Relaxed structures: Co2PdFe4

Biaxial strain was applied to Co2PdFe4 in the (110) plane. Positive strain is tensile. The atoms and the rest of the lattice relaxed, so that the only stress is the imposed one.

Co2PdFe4 (I4mm), spin-polarized, relaxed in r2SCAN:
{"group": "I4mm", "cell": {"a": 2.847, "c": 20.87}, "sites": [["Co", "2a", 0, 0, 0.1417], ["Co", "2a", 0, 0, 0.2747], ["Fe", "2a", 0, 0, 0.0047], ["Fe", "2a", 0, 0, 0.4361], ["Fe", "2a", 0, 0, 0.5754], ["Fe", "2a", 0, 0, 0.7109], ["Pd", "2a", 0, 0, 0.8565]]}

Co2PdFe4 (I4mm), -1.6% biaxial strain in the (110) plane, spin-polarized, relaxed in r2SCAN:
{"group": "Fmm2", "cell": {"a": 3.961, "b": 4.078, "c": 20.544}, "sites": [["Co", "4a", 0, 0, 0.1416], ["Co", "4a", 0, 0, 0.2749], ["Fe", "4a", 0, 0, 0.0044], ["Fe", "4a", 0, 0, 0.4362], ["Fe", "4a", 0, 0, 0.5751], ["Fe", "4a", 0, 0, 0.711], ["Pd", "4a", 0, 0, 0.8567]]}

Co2PdFe4 (I4mm), -1.6% biaxial strain in the (110) plane, spin-polarized, relaxed in PBEsol:
{"group": "Fmm2", "cell": {"a": 3.897, "b": 4.011, "c": 20.387}, "sites": [["Co", "4a", 0, 0, 0.1413], ["Co", "4a", 0, 0, 0.2734], ["Fe", "4a", 0, 0, 0.0053], ["Fe", "4a", 0, 0, 0.4382], ["Fe", "4a", 0, 0, 0.5741], ["Fe", "4a", 0, 0, 0.7105], ["Pd", "4a", 0, 0, 0.8572]]}

Co2PdFe4 (I4mm), -0.8% biaxial strain in the (110) plane, spin-polarized, relaxed in r2SCAN:
{"group": "Fmm2", "cell": {"a": 3.993, "b": 4.053, "c": 20.711}, "sites": [["Co", "4a", 0, 0, 0.1417], ["Co", "4a", 0, 0, 0.2748], ["Fe", "4a", 0, 0, 0.0045], ["Fe", "4a", 0, 0, 0.4361], ["Fe", "4a", 0, 0, 0.5753], ["Fe", "4a", 0, 0, 0.711], ["Pd", "4a", 0, 0, 0.8566]]}

Co2PdFe4 (I4mm), -0.8% biaxial strain in the (110) plane, spin-polarized, relaxed in PBEsol:
{"group": "Fmm2", "cell": {"a": 3.929, "b": 3.986, "c": 20.553}, "sites": [["Co", "4a", 0, 0, 0.1413], ["Co", "4a", 0, 0, 0.2733], ["Fe", "4a", 0, 0, 0.0054], ["Fe", "4a", 0, 0, 0.4382], ["Fe", "4a", 0, 0, 0.5742], ["Fe", "4a", 0, 0, 0.7104], ["Pd", "4a", 0, 0, 0.8571]]}

Co2PdFe4 (I4mm), +0.8% biaxial strain in the (110) plane, spin-polarized, relaxed in r2SCAN:
{"group": "Fmm2", "cell": {"a": 3.997, "b": 4.057, "c": 21.045}, "sites": [["Co", "4a", 0, 0, 0.7254], ["Co", "4a", 0, 0, 0.8582], ["Fe", "4a", 0, 0, 0.2892], ["Fe", "4a", 0, 0, 0.4244], ["Fe", "4a", 0, 0, 0.564], ["Fe", "4a", 0, 0, 0.9951], ["Pd", "4a", 0, 0, 0.1436]]}

Co2PdFe4 (I4mm), +0.8% biaxial strain in the (110) plane, spin-polarized, relaxed in PBEsol:
{"group": "Fmm2", "cell": {"a": 3.935, "b": 3.993, "c": 20.884}, "sites": [["Co", "4a", 0, 0, 0.7269], ["Co", "4a", 0, 0, 0.8585], ["Fe", "4a", 0, 0, 0.2899], ["Fe", "4a", 0, 0, 0.4254], ["Fe", "4a", 0, 0, 0.562], ["Fe", "4a", 0, 0, 0.9942], ["Pd", "4a", 0, 0, 0.1431]]}

Co2PdFe4 (I4mm), +1.6% biaxial strain in the (110) plane, spin-polarized, relaxed in r2SCAN:
{"group": "Fmm2", "cell": {"a": 3.969, "b": 4.09, "c": 21.212}, "sites": [["Co", "4a", 0, 0, 0.7255], ["Co", "4a", 0, 0, 0.8581], ["Fe", "4a", 0, 0, 0.2893], ["Fe", "4a", 0, 0, 0.4242], ["Fe", "4a", 0, 0, 0.5641], ["Fe", "4a", 0, 0, 0.995], ["Pd", "4a", 0, 0, 0.1438]]}

Co2PdFe4 (I4mm), +1.6% biaxial strain in the (110) plane, spin-polarized, relaxed in PBEsol:
{"group": "Fmm2", "cell": {"a": 3.909, "b": 4.024, "c": 21.05}, "sites": [["Co", "4a", 0, 0, 0.7271], ["Co", "4a", 0, 0, 0.8585], ["Fe", "4a", 0, 0, 0.29], ["Fe", "4a", 0, 0, 0.4252], ["Fe", "4a", 0, 0, 0.562], ["Fe", "4a", 0, 0, 0.994], ["Pd", "4a", 0, 0, 0.1432]]}

Co2PdFe4 (I4mm), +1.6% biaxial strain in the (110) plane, other dimensions held, spin-polarized, relaxed in r2SCAN:
{"group": "Fmm2", "cell": {"a": 4.025, "b": 4.09, "c": 21.212}, "sites": [["Co", "4a", 0, 0, 0.7255], ["Co", "4a", 0, 0, 0.8582], ["Fe", "4a", 0, 0, 0.2893], ["Fe", "4a", 0, 0, 0.4242], ["Fe", "4a", 0, 0, 0.5641], ["Fe", "4a", 0, 0, 0.9951], ["Pd", "4a", 0, 0, 0.1437]]}

Co2PdFe4 (I4mm), +1.6% biaxial strain in the (110) plane, other dimensions held, spin-polarized, relaxed in PBEsol:
{"group": "Fmm2", "cell": {"a": 3.961, "b": 4.024, "c": 21.05}, "sites": [["Co", "4a", 0, 0, 0.7271], ["Co", "4a", 0, 0, 0.8585], ["Fe", "4a", 0, 0, 0.2899], ["Fe", "4a", 0, 0, 0.4252], ["Fe", "4a", 0, 0, 0.5621], ["Fe", "4a", 0, 0, 0.9941], ["Pd", "4a", 0, 0, 0.1431]]}
